Relaxed structures: Rb2CaThO4

Biaxial strain was applied to Rb2CaThO4 in the (010) plane. Positive strain is tensile. Indices refer to the conventional cell of the ordered crystal (P2/m). On the hexagonal axes of the simpler crystal in which Ca and Th aren't told apart, (010) is of the type {11-20}. The atoms and the rest of the lattice relaxed, so that the only stress is the imposed one.

Rb2CaThO4 (P2/m), relaxed in optB86b-vdW (VASP):
{"group": "P2/m", "cell": {"a": 6.162, "b": 3.657, "c": 6.82, "beta": 107.69}, "sites": [["Ca", "1f", 0, 0.5, 0.5], ["O", "2m", 0.2416, 0, 0.6796], ["O", "2n", 0.2826, 0.5, 0.3176], ["Rb", "1a", 0, 0, 0], ["Rb", "1e", 0.5, 0.5, 0], ["Th", "1g", 0.5, 0, 0.5]]}

Rb2CaThO4 (P2/m), relaxed in r2SCAN+D4+SOC (our DFT code):
{"group": "P2/m", "cell": {"a": 6.158, "b": 3.653, "c": 6.825, "beta": 107.63}, "sites": [["Ca", "1f", 0, 0.5, 0.5], ["O", "2m", 0.2421, 0, 0.6786], ["O", "2n", 0.2833, 0.5, 0.3182], ["Rb", "1a", 0, 0, 0], ["Rb", "1e", 0.5, 0.5, 0], ["Th", "1g", 0.5, 0, 0.5]]}

Rb2CaThO4 (P2/m), relaxed in MS1 (VASP):
{"group": "P2/m", "cell": {"a": 6.214, "b": 3.674, "c": 6.89, "beta": 107.6}, "sites": [["Ca", "1f", 0, 0.5, 0.5], ["O", "2m", 0.2447, 0, 0.677], ["O", "2n", 0.2861, 0.5, 0.3196], ["Rb", "1a", 0, 0, 0], ["Rb", "1e", 0.5, 0.5, 0], ["Th", "1g", 0.5, 0, 0.5]]}

Rb2CaThO4 (P2/m), +1.2% biaxial strain in the (010) plane, relaxed in r2SCAN (our DFT code):
{"group": "P2/m", "cell": {"a": 6.248, "b": 3.64, "c": 6.928, "beta": 107.6}, "sites": [["Ca", "1f", 0, 0.5, 0.5], ["O", "2m", 0.2431, 0, 0.6758], ["O", "2n", 0.2846, 0.5, 0.3186], ["Rb", "1a", 0, 0, 0], ["Rb", "1e", 0.5, 0.5, 0], ["Th", "1g", 0.5, 0, 0.5]]}

Rb2CaThO4 (P2/m), +1.2% biaxial strain in the (010) plane, relaxed in PBEsol (our DFT code):
{"group": "P2/m", "cell": {"a": 6.213, "b": 3.621, "c": 6.862, "beta": 107.71}, "sites": [["Ca", "1f", 0, 0.5, 0.5], ["O", "2m", 0.2431, 0, 0.6764], ["O", "2n", 0.285, 0.5, 0.3185], ["Rb", "1a", 0, 0, 0], ["Rb", "1e", 0.5, 0.5, 0], ["Th", "1g", 0.5, 0, 0.5]]}

Rb2CaThO4 (P2/m), +1.2% biaxial strain in the (010) plane, relaxed in r2SCAN+D4+SOC (our DFT code):
{"group": "P2/m", "cell": {"a": 6.232, "b": 3.631, "c": 6.907, "beta": 107.63}, "sites": [["Ca", "1f", 0, 0.5, 0.5], ["O", "2m", 0.243, 0, 0.6763], ["O", "2n", 0.2842, 0.5, 0.3183], ["Rb", "1a", 0, 0, 0], ["Rb", "1e", 0.5, 0.5, 0], ["Th", "1g", 0.5, 0, 0.5]]}

Rb2CaThO4 (P2/m), +1.2% biaxial strain in the (010) plane, relaxed in MS1 (VASP):
{"group": "P2/m", "cell": {"a": 6.288, "b": 3.653, "c": 6.973, "beta": 107.61}, "sites": [["Ca", "1f", 0, 0.5, 0.5], ["O", "2m", 0.2455, 0, 0.6745], ["O", "2n", 0.2871, 0.5, 0.3199], ["Rb", "1a", 0, 0, 0], ["Rb", "1e", 0.5, 0.5, 0], ["Th", "1g", 0.5, 0, 0.5]]}

Rb2CaThO4 (P2/m), +2.4% biaxial strain in the (010) plane, relaxed in r2SCAN (our DFT code):
{"group": "P2/m", "cell": {"a": 6.322, "b": 3.621, "c": 7.011, "beta": 107.6}, "sites": [["Ca", "1f", 0, 0.5, 0.5], ["O", "2m", 0.2438, 0, 0.6732], ["O", "2n", 0.2859, 0.5, 0.3187], ["Rb", "1a", 0, 0, 0], ["Rb", "1e", 0.5, 0.5, 0], ["Th", "1g", 0.5, 0, 0.5]]}

Rb2CaThO4 (P2/m), +2.4% biaxial strain in the (010) plane, relaxed in PBEsol (our DFT code):
{"group": "P2/m", "cell": {"a": 6.287, "b": 3.601, "c": 6.943, "beta": 107.71}, "sites": [["Ca", "1f", 0, 0.5, 0.5], ["O", "2m", 0.2438, 0, 0.6738], ["O", "2n", 0.2863, 0.5, 0.3185], ["Rb", "1a", 0, 0, 0], ["Rb", "1e", 0.5, 0.5, 0], ["Th", "1g", 0.5, 0, 0.5]]}

Rb2CaThO4 (P2/m), +2.4% biaxial strain in the (010) plane, relaxed in r2SCAN+D4+SOC (our DFT code):
{"group": "P2/m", "cell": {"a": 6.306, "b": 3.611, "c": 6.989, "beta": 107.63}, "sites": [["Ca", "1f", 0, 0.5, 0.5], ["O", "2m", 0.2437, 0, 0.6737], ["O", "2n", 0.2855, 0.5, 0.3184], ["Rb", "1a", 0, 0, 0], ["Rb", "1e", 0.5, 0.5, 0], ["Th", "1g", 0.5, 0, 0.5]]}

Rb2CaThO4 (P2/m), +2.4% biaxial strain in the (010) plane, relaxed in MS1 (VASP):
{"group": "P2/m", "cell": {"a": 6.363, "b": 3.635, "c": 7.055, "beta": 107.61}, "sites": [["Ca", "1f", 0, 0.5, 0.5], ["O", "2m", 0.2462, 0, 0.6719], ["O", "2n", 0.2885, 0.5, 0.3201], ["Rb", "1a", 0, 0, 0], ["Rb", "1e", 0.5, 0.5, 0], ["Th", "1g", 0.5, 0, 0.5]]}

Rb2CaThO4 (P2/m), +3.6% biaxial strain in the (010) plane, relaxed in r2SCAN (our DFT code):
{"group": "P2/m", "cell": {"a": 6.396, "b": 3.603, "c": 7.093, "beta": 107.6}, "sites": [["Ca", "1f", 0, 0.5, 0.5], ["O", "2m", 0.2442, 0, 0.6704], ["O", "2n", 0.2876, 0.5, 0.3187], ["Rb", "1a", 0, 0, 0], ["Rb", "1e", 0.5, 0.5, 0], ["Th", "1g", 0.5, 0, 0.5]]}

Rb2CaThO4 (P2/m), +3.6% biaxial strain in the (010) plane, relaxed in PBEsol (our DFT code):
{"group": "P2/m", "cell": {"a": 6.36, "b": 3.584, "c": 7.025, "beta": 107.71}, "sites": [["Ca", "1f", 0, 0.5, 0.5], ["O", "2m", 0.2443, 0, 0.6709], ["O", "2n", 0.288, 0.5, 0.3184], ["Rb", "1a", 0, 0, 0], ["Rb", "1e", 0.5, 0.5, 0], ["Th", "1g", 0.5, 0, 0.5]]}

Rb2CaThO4 (P2/m), +3.6% biaxial strain in the (010) plane, relaxed in optB86b-vdW (VASP):
{"group": "P2/m", "cell": {"a": 6.384, "b": 3.597, "c": 7.066, "beta": 107.69}, "sites": [["Ca", "1f", 0, 0.5, 0.5], ["O", "2m", 0.2441, 0, 0.6721], ["O", "2n", 0.286, 0.5, 0.3179], ["Rb", "1a", 0, 0, 0], ["Rb", "1e", 0.5, 0.5, 0], ["Th", "1g", 0.5, 0, 0.5]]}

Rb2CaThO4 (P2/m), +3.6% biaxial strain in the (010) plane, relaxed in r2SCAN+D4+SOC (our DFT code):
{"group": "P2/m", "cell": {"a": 6.38, "b": 3.594, "c": 7.071, "beta": 107.63}, "sites": [["Ca", "1f", 0, 0.5, 0.5], ["O", "2m", 0.2442, 0, 0.671], ["O", "2n", 0.2871, 0.5, 0.3184], ["Rb", "1a", 0, 0, 0], ["Rb", "1e", 0.5, 0.5, 0], ["Th", "1g", 0.5, 0, 0.5]]}

Rb2CaThO4 (P2/m), +3.6% biaxial strain in the (010) plane, relaxed in MS1 (VASP):
{"group": "P2/m", "cell": {"a": 6.438, "b": 3.618, "c": 7.138, "beta": 107.61}, "sites": [["Ca", "1f", 0, 0.5, 0.5], ["O", "2m", 0.2465, 0, 0.6691], ["O", "2n", 0.2902, 0.5, 0.3202], ["Rb", "1a", 0, 0, 0], ["Rb", "1e", 0.5, 0.5, 0], ["Th", "1g", 0.5, 0, 0.5]]}

Rb2CaThO4 (P2/m), +3.6% biaxial strain in the (010) plane, other dimensions held, relaxed in r2SCAN (our DFT code):
{"group": "P2/m", "cell": {"a": 6.396, "b": 3.662, "c": 7.093, "beta": 107.6}, "sites": [["Ca", "1f", 0, 0.5, 0.5], ["O", "2m", 0.2443, 0, 0.6701], ["O", "2n", 0.2891, 0.5, 0.3208], ["Rb", "1a", 0, 0, 0], ["Rb", "1e", 0.5, 0.5, 0], ["Th", "1g", 0.5, 0, 0.5]]}

Rb2CaThO4 (P2/m), +3.6% biaxial strain in the (010) plane, other dimensions held, relaxed in PBEsol (our DFT code):
{"group": "P2/m", "cell": {"a": 6.36, "b": 3.642, "c": 7.025, "beta": 107.71}, "sites": [["Ca", "1f", 0, 0.5, 0.5], ["O", "2m", 0.2443, 0, 0.6706], ["O", "2n", 0.2896, 0.5, 0.3207], ["Rb", "1a", 0, 0, 0], ["Rb", "1e", 0.5, 0.5, 0], ["Th", "1g", 0.5, 0, 0.5]]}

Rb2CaThO4 (P2/m), +3.6% biaxial strain in the (010) plane, other dimensions held, relaxed in r2SCAN+D4+SOC (our DFT code):
{"group": "P2/m", "cell": {"a": 6.38, "b": 3.653, "c": 7.071, "beta": 107.63}, "sites": [["Ca", "1f", 0, 0.5, 0.5], ["O", "2m", 0.2443, 0, 0.6706], ["O", "2n", 0.2886, 0.5, 0.3206], ["Rb", "1a", 0, 0, 0], ["Rb", "1e", 0.5, 0.5, 0], ["Th", "1g", 0.5, 0, 0.5]]}

Rb2CaThO4 (P2/m), +3.6% biaxial strain in the (010) plane, other dimensions held, relaxed in MS1 (VASP):
{"group": "P2/m", "cell": {"a": 6.438, "b": 3.674, "c": 7.138, "beta": 107.61}, "sites": [["Ca", "1f", 0, 0.5, 0.5], ["O", "2m", 0.2466, 0, 0.6687], ["O", "2n", 0.2916, 0.5, 0.3221], ["Rb", "1a", 0, 0, 0], ["Rb", "1e", 0.5, 0.5, 0], ["Th", "1g", 0.5, 0, 0.5]]}
